Relaxed structures: W4STe7

One point defect at a time was put into W4STe7: S-on-Te antisite (site 5 of 7); W vacancy (site 3 of 4); W interstitial. The perfect cell has 24 atoms. Its lattice was held, and the atoms relaxed.

W4STe7 (Pm), relaxed in r2SCAN+rVV10:
{"group": "Pm", "cell": {"a": 6.038, "b": 3.488, "c": 14.142, "beta": 90.1}, "sites": [["S", "1a", 0.6693, 0, 0.3583], ["Te", "1a", 0.3321, 0, 0.8771], ["Te", "1a", 0.3331, 0, 0.6202], ["Te", "1a", 0.669, 0, 0.1224], ["Te", "1b", 0.1657, 0.5, 0.1313], ["Te", "1b", 0.1667, 0.5, 0.3835], ["Te", "1b", 0.8303, 0.5, 0.6196], ["Te", "1b", 0.8334, 0.5, 0.8774], ["W", "1a", 0.3478, 0, 0.2567], ["W", "1a", 0.6662, 0, 0.749], ["W", "1b", 0.165, 0.5, 0.7483], ["W", "1b", 0.8214, 0.5, 0.2561]]}

W4STe7 (Pm), relaxed in rVV10:
{"group": "Pm", "cell": {"a": 6.136, "b": 3.545, "c": 14.176, "beta": 90.08}, "sites": [["S", "1a", 0.669, 0, 0.36], ["Te", "1a", 0.3322, 0, 0.8787], ["Te", "1a", 0.3338, 0, 0.618], ["Te", "1a", 0.6689, 0, 0.1206], ["Te", "1b", 0.1655, 0.5, 0.1301], ["Te", "1b", 0.1661, 0.5, 0.3856], ["Te", "1b", 0.8304, 0.5, 0.6173], ["Te", "1b", 0.8337, 0.5, 0.8791], ["W", "1a", 0.3484, 0, 0.2572], ["W", "1a", 0.6667, 0, 0.7488], ["W", "1b", 0.1651, 0.5, 0.7479], ["W", "1b", 0.8202, 0.5, 0.2566]]}

A neutral S-on-Te antisite (site 5 of 7) in W4STe7 (Pm), 24-atom cell, relaxed in r2SCAN+rVV10:
24
Lattice="-6.0383 3.4881 -0.0054 6.0383 3.4881 0.0054 -0.0124 -3.4881 -14.1422" pbc="T T T"
Te -4.029 0 -12.419
Te 2.016 0 -12.419
Te -0.993 -1.748 -12.292
Te -0.993 1.748 -12.292
W 1.09 -1.742 -10.527
W -2.086 0 -10.519
W 3.949 0 -10.509
W 1.09 1.742 -10.527
S 2.008 0 -9.077
S 2.01 3.488 -9.081
Te -0.99 1.745 -8.724
Te 5.048 1.743 -8.718
Te -2.04 0 -5.432
Te -5.046 1.735 -5.316
Te 0.992 1.753 -5.311
Te -2.025 3.488 -5.311
W -1.063 1.675 -3.52
W -4.045 3.488 -3.51
W 2.072 3.488 -3.506
W -1.063 5.302 -3.52
S 4.009 3.488 -2.063
Te 0.979 1.749 -1.702
Te -2.02 3.488 -1.708
Te 0.979 5.227 -1.702

A neutral S-on-Te antisite (site 5 of 7) in W4STe7 (Pm), 24-atom cell, relaxed in rVV10:
24
Lattice="-6.1358 3.5449 -0.0043 6.1358 3.5449 0.0043 -0.0099 -3.5449 -14.1759" pbc="T T T"
Te -4.089 0 -12.474
Te 2.055 0 -12.477
Te -1.004 -1.777 -12.341
Te -1.004 1.777 -12.341
W 1.119 -1.77 -10.548
W -2.119 0 -10.539
W 4.013 0 -10.529
W 1.119 1.77 -10.548
S 2.046 0 -9.078
S 2.047 3.545 -9.082
Te -0.999 1.773 -8.716
Te 5.137 1.771 -8.712
Te -2.078 0 -5.479
Te -5.13 1.762 -5.356
Te 1.006 1.782 -5.351
Te -2.061 3.545 -5.35
W -1.085 1.697 -3.53
W -4.113 3.545 -3.518
W 2.107 3.545 -3.514
W -1.085 5.392 -3.53
S 4.071 3.545 -2.052
Te 0.991 1.778 -1.681
Te -2.054 3.545 -1.686
Te 0.991 5.312 -1.681

A neutral W vacancy (site 3 of 4) in W4STe7 (Pm), 24-atom cell, relaxed in r2SCAN+rVV10:
23
Lattice="-6.0383 3.4881 -0.0054 6.0383 3.4881 0.0054 -0.0124 -3.4881 -14.1422" pbc="T T T"
Te -4.527 0 -12.661
Te 1.97 0 -12.397
Te -1.115 -1.626 -12.134
Te -1.115 1.626 -12.134
W 1.115 -1.802 -10.489
W 3.902 0 -10.515
W 1.115 1.802 -10.489
S -3.746 0 -9.447
S 1.989 0 -9.09
Te 5.194 1.541 -8.642
Te -0.844 1.947 -8.647
Te -2.006 0 -5.376
Te -5.015 1.744 -5.37
Te 1.023 1.744 -5.364
Te -2.03 3.488 -5.354
W -1.005 1.743 -3.553
W -1.005 5.233 -3.553
W -4.033 3.488 -3.534
W 2.03 3.488 -3.546
Te 1.001 1.76 -1.734
Te -2.012 3.488 -1.726
Te 4.038 3.488 -1.714
Te 1.001 5.216 -1.734

A neutral W vacancy (site 3 of 4) in W4STe7 (Pm), 24-atom cell, relaxed in rVV10:
23
Lattice="-6.1358 3.5449 -0.0043 6.1358 3.5449 0.0043 -0.0099 -3.5449 -14.1759" pbc="T T T"
Te -4.556 0 -12.695
Te 2.009 0 -12.441
Te -1.121 -1.658 -12.181
Te -1.121 1.658 -12.181
W 1.142 -1.829 -10.493
W 3.969 0 -10.527
W 1.142 1.829 -10.493
S -3.813 0 -9.421
S 2.032 0 -9.076
Te -0.872 1.929 -8.653
Te 5.264 1.616 -8.649
Te -2.044 0 -5.426
Te -5.099 1.773 -5.419
Te 1.037 1.772 -5.415
Te -2.069 3.545 -5.402
W -1.025 1.771 -3.572
W 2.06 3.545 -3.564
W -1.025 5.319 -3.572
W -4.103 3.545 -3.55
Te 1.013 1.789 -1.721
Te -2.047 3.545 -1.712
Te 4.1 3.545 -1.7
Te 1.013 5.301 -1.721

A neutral W interstitial in W4STe7 (Pm), 24-atom cell, relaxed in r2SCAN+rVV10:
25
Lattice="-6.0383 3.4881 -0.0054 6.0383 3.4881 0.0054 -0.0124 -3.4881 -14.1422" pbc="T T T"
Te -4.017 0.026 -12.402
Te 2.023 0.04 -12.398
Te -0.975 -1.727 -12.268
Te -0.972 1.77 -12.271
W 1.115 -1.714 -10.512
W -2.079 0.019 -10.508
W 3.961 0.025 -10.495
W 1.108 1.774 -10.501
S 2.026 0.029 -9.06
S 2.026 3.519 -9.058
Te -0.992 1.755 -8.723
Te 5.076 1.77 -8.712
Te 0.984 1.871 -5.62
Te -1.913 3.521 -5.599
Te 3.921 3.354 -5.421
Te -4.894 2.003 -5.293
W -0.195 0.488 -3.583
W -2.533 1.829 -3.569
W 1.721 3.431 -3.557
W -0.934 4.974 -3.566
W 2.356 0.626 -3.542
Te 1.141 5.497 -1.849
Te 3.933 3.343 -1.718
Te 0.928 1.869 -1.52
Te -1.888 3.507 -1.517

A neutral W interstitial in W4STe7 (Pm), 24-atom cell, relaxed in rVV10:
25
Lattice="-6.1358 3.5449 -0.0043 6.1358 3.5449 0.0043 -0.0099 -3.5449 -14.1759" pbc="T T T"
Te -4.081 0.025 -12.456
Te 2.058 0.042 -12.453
Te -0.987 -1.758 -12.311
Te -0.984 1.797 -12.315
W 1.145 -1.743 -10.531
W -2.117 0.016 -10.526
W 4.021 0.024 -10.513
W 1.135 1.802 -10.518
S 2.062 0.029 -9.058
S 2.061 3.574 -9.055
Te -1.006 1.779 -8.718
Te 5.167 1.798 -8.706
Te 1.006 1.901 -5.67
Te -1.95 3.582 -5.645
Te 3.98 3.41 -5.468
Te -4.972 2.038 -5.335
W -0.202 0.502 -3.6
W -2.571 1.86 -3.582
W 1.745 3.486 -3.57
W -0.949 5.053 -3.579
W 2.397 0.644 -3.549
Te 1.159 5.587 -1.832
Te 3.999 3.401 -1.7
Te 0.94 1.899 -1.496
Te -1.919 3.564 -1.491
